Computed properties of TlAu2Sb (Pm)

This crystal was derived from InAu2Sb (Pm) by replacing In by Tl.

Method
VASP relaxed the cell in r2SCAN, with PBE PAW potentials (Sb, Au, Tl_d), a 450 eV cutoff, Gaussian smearing of 0.1 eV. That geometry also served for the hybrid HSE06 (VASP). A copy was also relaxed with PBEsol (VASP) and the machine-learned potential SevenNet-0.

Computing times, on virtual CPUs of a shared Intel Xeon server
Method | k-points | One run
r2SCAN (VASP) | 10×10×7 | not given
r2SCAN (GPAW) | 10×10×7 | 6.4 min on 8 CPUs
PBEsol (VASP) | 10×10×7 | not given
r2SCAN+D3(BJ) (VASP) | 10×10×7 | not given
rMS-RPBEl (VASP) | 10×10×7 | not given
HSE06 (VASP) | 8×8×6 | not given
SevenNet-0 | n/a | under 1 s on 1 CPU
One run is the wall time to compute the 4-atom cell from scratch, at fixed geometry with those k-points, plus any analysis of its bands, orbitals and charges, which differs between methods. HSE06 (VASP) takes its exact exchange from every second k-point along each axis.

The Fermi velocity is from interpolated bands, which at times puts it 10 to 20% too low. HSE06 tends to make a metal's bands too wide and its moments too large, so a GGA is often nearer to measurement. The density of states is a broadened average over interpolated bands, and can be 20% or more from the value at the Fermi level itself.

Properties
Property | Method and value
Formation energy (eV/atom) | r2SCAN gives −0.024, PBEsol gives −0.026, SevenNet-0 gives −0.063
Volume per atom (Å³) | r2SCAN gives 23.25, PBEsol gives 22.22, SevenNet-0 gives 24.01
Bulk modulus (GPa) | PBEsol gives 83
Density of states at E_F (states/eV per atom) | r2SCAN gives 0.35, HSE06 gives 0.31, PBEsol gives 0.36
Shear modulus (GPa) | PBEsol gives 17
Debye temperature from elasticity (K) | PBEsol gives 135
Highest phonon at Γ (cm⁻¹) | PBEsol gives 129, SevenNet-0 gives 98
Mean Fermi velocity (10⁵ m/s) | r2SCAN gives 9.4, HSE06 gives 10.3, PBEsol gives 8.9

It has no band gap in r2SCAN. It has none in HSE06 either. Local-orbital WC in the program SIESTA has no result, as it relaxes the crystal to another structure.

Stability
At 0 K, PBEsol finds no imaginary vibration at the zone centre, though SevenNet-0 finds almost no stiffness against one strain.

Structure
The crystal is monoclinic, Pm (No. 6), with a = 4.291 Å, b = 3.943 Å, c = 5.634 Å, β = 102.6°. Its sites are Tl 1a (0.152, 0, 0.524); Sb 1b (0.525, 1/2, 0.088); Au 1a (0.998, 0, 0.006), 1b (0.668, 1/2, 0.610).